Relaxed structures: Hg2Zn5Se2Te5

In Hg2Zn5Se2Te5, one Hg atom in 4 (next to 4 Te) was replaced by Al, Ga or Bi. All runs used one cell of 28 atoms, in which the atoms and the lattice relaxed.

Al substituting for Hg (next to 4 Te) in Hg2Zn5Se2Te5 (P1), 1 in 4, relaxed in r2SCAN:
28
Lattice="-7.206 2.1677 0.0259 -0.0132 8.6274 0.0432 1.3299 4.2472 -12.8068" pbc="T T T"
Te -1.32 8.553 -12.313
Zn -3.976 8.559 -12.19
Te -1.305 12.876 -12.239
Zn -3.993 12.876 -12.122
Te -4.728 10.691 -10.832
Te -4.595 6.414 -10.663
Zn 0.01 4.256 -9.994
Zn -0.034 8.573 -10.02
Te -0.653 6.416 -8.545
Te -0.429 10.714 -8.531
Hg -3.221 10.782 -8.496
Al -3.314 6.428 -8.318
Te -3.949 4.343 -6.875
Te -4.029 8.516 -6.926
Zn -6.502 4.323 -6.11
Zn -6.562 8.569 -6.094
Se 0.228 8.586 -4.969
Se 0.181 4.273 -4.913
Hg -2.43 8.64 -4.521
Hg -2.453 4.378 -4.415
Te -3.393 2.144 -2.996
Te -3.41 6.52 -2.911
Zn -6.042 6.476 -2.593
Zn -6.042 10.782 -2.638
Se -6.657 4.281 -1.453
Se -6.652 8.652 -1.409
Zn -1.86 2.147 -0.857
Zn -1.851 6.488 -0.801

Al substituting for Hg (next to 4 Te) in Hg2Zn5Se2Te5 (P1), 1 in 4, relaxed in PBEsol:
28
Lattice="-7.1248 2.1563 0.0121 -0.016 8.5718 0.0493 1.2863 4.2098 -12.7346" pbc="T T T"
Te -1.318 8.484 -12.248
Te -1.305 12.783 -12.174
Zn -3.951 8.495 -12.128
Zn -3.965 12.79 -12.059
Te -4.688 10.616 -10.777
Te -4.564 6.364 -10.626
Zn -0.058 8.508 -9.959
Zn -0.011 4.224 -9.941
Te -0.643 6.364 -8.497
Te -0.451 10.637 -8.485
Hg -3.221 10.706 -8.445
Al -3.296 6.386 -8.28
Te -4.002 8.473 -6.874
Te -3.936 4.298 -6.839
Zn -6.482 4.295 -6.089
Zn 0.594 6.363 -6.081
Se 0.146 4.244 -4.881
Se 0.177 8.529 -4.925
Hg -2.455 8.577 -4.499
Hg -2.469 4.349 -4.418
Te -3.341 2.129 -2.982
Te -3.357 6.471 -2.889
Zn -5.978 6.438 -2.6
Zn -5.981 10.714 -2.637
Se -6.561 4.257 -1.461
Se -6.558 8.593 -1.412
Zn -1.821 2.134 -0.851
Zn -1.811 6.444 -0.785

Ga substituting for Hg (next to 4 Te) in Hg2Zn5Se2Te5 (P1), 1 in 4, relaxed in r2SCAN:
28
Lattice="-7.1919 2.1647 -0.0055 -0.0112 8.6218 0.0324 1.277 4.2609 -12.843" pbc="T T T"
Te -1.345 8.569 -12.333
Te -1.338 12.881 -12.31
Zn -4.017 8.553 -12.234
Zn -4.023 12.892 -12.228
Te -4.718 10.717 -10.883
Te -4.649 6.404 -10.796
Zn -0.011 4.263 -10.048
Zn -0.037 8.573 -10.037
Te -0.571 6.41 -8.582
Te -0.501 10.726 -8.576
Hg -3.297 10.753 -8.496
Ga -3.3 6.456 -8.393
Te -4.008 4.334 -6.905
Te -4.051 8.546 -6.891
Zn -6.557 4.32 -6.178
Zn 0.603 6.425 -6.146
Se 0.164 8.598 -4.959
Se 0.116 4.282 -4.943
Hg -2.538 4.351 -4.491
Hg -2.484 8.662 -4.544
Te -3.374 2.156 -2.967
Te -3.388 6.507 -2.946
Zn -6.038 6.465 -2.688
Zn -6.039 10.778 -2.687
Se -6.62 4.298 -1.489
Se -6.633 8.626 -1.481
Zn -1.826 2.157 -0.833
Zn -1.838 6.469 -0.815

Ga substituting for Hg (next to 4 Te) in Hg2Zn5Se2Te5 (P1), 1 in 4, relaxed in PBEsol:
28
Lattice="-7.135 2.1529 0.0019 -0.0147 8.5626 0.0367 1.2761 4.2243 -12.7315" pbc="T T T"
Te -1.323 8.5 -12.229
Te -1.315 12.786 -12.201
Zn -3.969 8.492 -12.118
Zn -3.974 12.797 -12.103
Te -4.674 10.637 -10.779
Te -4.596 6.357 -10.685
Zn 0 4.23 -9.959
Zn -0.031 8.51 -9.949
Te -0.564 6.361 -8.508
Te -0.49 10.647 -8.5
Hg -3.261 10.682 -8.408
Ga -3.268 6.41 -8.307
Te -3.983 4.298 -6.843
Te -4.028 8.492 -6.829
Zn -6.516 4.295 -6.112
Zn 0.585 6.379 -6.086
Se 0.11 4.252 -4.896
Se 0.148 8.538 -4.914
Hg -2.516 4.322 -4.455
Hg -2.474 8.586 -4.498
Te -3.344 2.137 -2.953
Te -3.36 6.456 -2.912
Zn -5.991 10.707 -2.654
Zn -5.989 6.425 -2.647
Se -6.56 4.268 -1.469
Se -6.571 8.572 -1.454
Zn -1.806 2.142 -0.832
Zn -1.813 6.426 -0.801

Bi substituting for Hg (next to 4 Te) in Hg2Zn5Se2Te5 (P1), 1 in 4, relaxed in r2SCAN:
28
Lattice="-7.1806 2.1452 -0.0004 0.0009 8.5852 0.1469 1.2399 4.0699 -13.034" pbc="T T T"
Zn -4.026 12.463 -12.491
Zn -4.045 8.238 -12.45
Te -1.35 8.302 -12.381
Te -1.369 12.567 -12.431
Te -4.777 6.003 -11.308
Te -4.712 10.381 -10.984
Zn -0.008 4.018 -10.252
Zn -0.028 8.265 -10.06
Te -0.468 6.106 -8.65
Te -0.477 10.469 -8.617
Hg -3.271 10.638 -8.617
Bi -3.778 6.84 -8.51
Te -4.008 4.323 -7.042
Te -3.991 8.941 -6.416
Zn -6.569 4.201 -6.293
Zn -6.544 8.479 -6.223
Se 0.138 4.184 -5.032
Se 0.14 8.523 -4.896
Hg -2.514 4.34 -4.641
Hg -2.354 8.666 -4.083
Te -3.372 2.27 -2.892
Te -3.371 6.371 -2.897
Zn -6.05 6.35 -2.759
Zn -6.025 10.675 -2.624
Se -6.626 4.242 -1.521
Se -6.631 8.466 -1.524
Zn -1.817 2.13 -0.756
Zn -1.817 6.346 -0.739

Bi substituting for Hg (next to 4 Te) in Hg2Zn5Se2Te5 (P1), 1 in 4, relaxed in PBEsol:
28
Lattice="-7.1085 2.1242 0.0103 0.0012 8.5032 0.1521 1.2442 4.0212 -12.9244" pbc="T T T"
Zn -3.953 12.298 -12.368
Zn -3.979 8.127 -12.334
Te -1.316 8.209 -12.268
Te -1.322 12.426 -12.311
Te -4.695 5.909 -11.186
Te -4.657 10.242 -10.87
Zn 0.02 3.982 -10.151
Zn -0.027 8.176 -9.961
Te -0.53 6.04 -8.569
Te -0.451 10.361 -8.534
Hg -3.216 10.55 -8.535
Bi -3.762 6.856 -8.434
Te -3.959 4.304 -7.012
Te -3.966 8.939 -6.317
Zn -6.49 4.145 -6.226
Zn -6.489 8.377 -6.181
Se 0.141 4.131 -4.993
Se 0.142 8.42 -4.855
Hg -2.492 4.295 -4.63
Hg -2.322 8.582 -4.031
Te -3.326 2.262 -2.863
Te -3.324 6.298 -2.869
Zn -5.977 6.279 -2.726
Zn -5.955 10.561 -2.588
Se -6.548 4.187 -1.497
Se -6.547 8.374 -1.494
Zn -1.787 2.105 -0.741
Zn -1.783 6.277 -0.726
